Computed properties of Ru3InSi2 (P4/mmm)

Ru3InSi2 was derived from Ru3ZnSi2 (P4/mmm) by replacing Zn by In.

How was it computed?
r2SCAN: meta-GGA DFT (our DFT code), gave the structure
PBEsol: plane-wave DFT (our DFT code), relaxed for itself

Computing times, on virtual CPUs of a shared AMD EPYC server
Method | k-points | One run
r2SCAN (our DFT code) | 13×13×4 | 36 s on 1 CPU
PBEsol (our DFT code) | 13×13×4 | 28 s on 1 CPU
r2SCAN-L (VASP) | 13×13×4 | not given
SCAN (VASP) | 13×13×4 | not given
HSE06 (our DFT code) | 11×11×3 | 33 s on 4 CPUs
One run is the wall time to compute the 6-atom cell from scratch, at fixed geometry with those k-points, plus any analysis of its bands, orbitals and charges, which differs between methods.

The plasma energy is the unscreened one, from the bands' slopes on the Fermi surface, which was sampled on a fine grid of its own, and not on the k-mesh. It is not the plasmon's energy, which is shifted by transitions between bands. Among metals that have been measured, Drude fits to optical data mostly come within 10% of such values for simple and noble metals. They are up to about 40% lower for transition metals and their compounds, and lower still for strongly correlated ones. The mean over directions is a root mean square. The product ρλ of resistivity and mean free path follows from the Fermi surface alone, which was sampled on a fine grid of its own, and not on the k-mesh. It assumes one mean free path λ for all electrons, and gives neither ρ nor λ by itself. The smaller it is, the less resistivity a thin film's or wire's surfaces add. As a guide to real films it is rough: among metals that have been measured, fits to resistivity against thickness match it for some, and are larger for most, at times tenfold. The mean over directions is a harmonic one, and can be far from the value in any one direction: here the values in the basal plane and along c differ by a factor of up to 1.6.

Where are the atoms?
The crystal is tetragonal (P4/mmm). Its primitive cell in extended XYZ format, in Å:
6
Lattice="2.9419 0 0 0 2.9419 0 0 0 9.515" pbc="T T T"
Si 1.471 1.471 1.5
Si 1.471 1.471 8.015
In 1.471 1.471 4.757
Ru 0 0 0
Ru 0 0 2.815
Ru 0 0 6.7

What does the calculation predict?
Property | r2SCAN | PBEsol
Formation energy (eV/atom) | −0.470 | −0.486
Volume per atom (Å³) | 13.73 | 13.62
Drude plasma energy (mean over directions), in eV | 5.66 | 5.53
Resistivity times mean free path, ρλ (mean over directions), in 10⁻¹⁶ Ω m² | 12.14 | 11.00

It has no band gap in r2SCAN, and the states at the Fermi level are mainly Ru d. It has none in HSE06 either.

What is known of its stability?
At 0 K, PBEsol finds an imaginary vibration in a supercell of 192 atoms, which may only come from too few k-points.